Relaxed structures: YB2

One point defect at a time was put into strained YB2: B vacancy; B interstitial; C interstitial. The perfect cell has 36 atoms. Its lattice was held, and the atoms relaxed.

A neutral B vacancy in YB2 (P6/mmm), under -1% of biaxial strain in the (0001) plane, 36-atom cell, relaxed in PBE (Quantum ESPRESSO):
{"group": "R32", "cell": {"a": 11.303, "c": 11.62}, "sites": [["B", "6c", 0, 0, 0.1693], ["B", "9e", 0, 0.3347, 0.5], ["B", "9e", 0, 0.4983, 0.5], ["B", "9e", 0, 0.8072, 0.5], ["B", "18f", 0.0021, 0.8365, 0.8319], ["B", "18f", 0.0031, 0.5031, 0.8342], ["Y", "9d", 0, 0.1661, 0], ["Y", "9d", 0, 0.6694, 0], ["Y", "18f", 0.0006, 0.166, 0.6627]]}

A neutral B interstitial in YB2 (P6/mmm), under -1% of biaxial strain in the (0001) plane, 36-atom cell, relaxed in PBE (Quantum ESPRESSO):
{"group": "C2/m", "cell": {"a": 10.129, "b": 11.303, "c": 7.589, "beta": 99.42}, "sites": [["B", "2a", 0, 0, 0], ["B", "4g", 0, 0.1319, 0], ["B", "4g", 0, 0.4194, 0], ["B", "8j", 0.0837, 0.1799, 0.8282], ["B", "8j", 0.0858, 0.3404, 0.8301], ["B", "8j", 0.1641, 0.0843, 0.6662], ["B", "8j", 0.1686, 0.4187, 0.6648], ["B", "8j", 0.2486, 0.1657, 0.4987], ["Y", "4h", 0, 0.2521, 0.5], ["Y", "4i", 0.0825, 0, 0.3328], ["Y", "4i", 0.0841, 0.5, 0.3342], ["Y", "4i", 0.2478, 0, 0.9992], ["Y", "8j", 0.1719, 0.2555, 0.1722]]}

A neutral C interstitial in YB2 (P6/mmm), under -1% of biaxial strain in the (0001) plane, 36-atom cell, relaxed in PBE (Quantum ESPRESSO):
{"group": "C2/m", "cell": {"a": 10.129, "b": 11.303, "c": 7.589, "beta": 99.42}, "sites": [["B", "4g", 0, 0.1244, 0], ["B", "4g", 0, 0.4195, 0], ["B", "8j", 0.084, 0.1809, 0.827], ["B", "8j", 0.0857, 0.3399, 0.8309], ["B", "8j", 0.1641, 0.0846, 0.6649], ["B", "8j", 0.1693, 0.4186, 0.6664], ["B", "8j", 0.2487, 0.1659, 0.4985], ["C", "2a", 0, 0, 0], ["Y", "4h", 0, 0.2521, 0.5], ["Y", "4i", 0.0805, 0, 0.3282], ["Y", "4i", 0.0841, 0.5, 0.3349], ["Y", "4i", 0.2443, 0, 0.9977], ["Y", "8j", 0.1712, 0.2565, 0.1714]]}
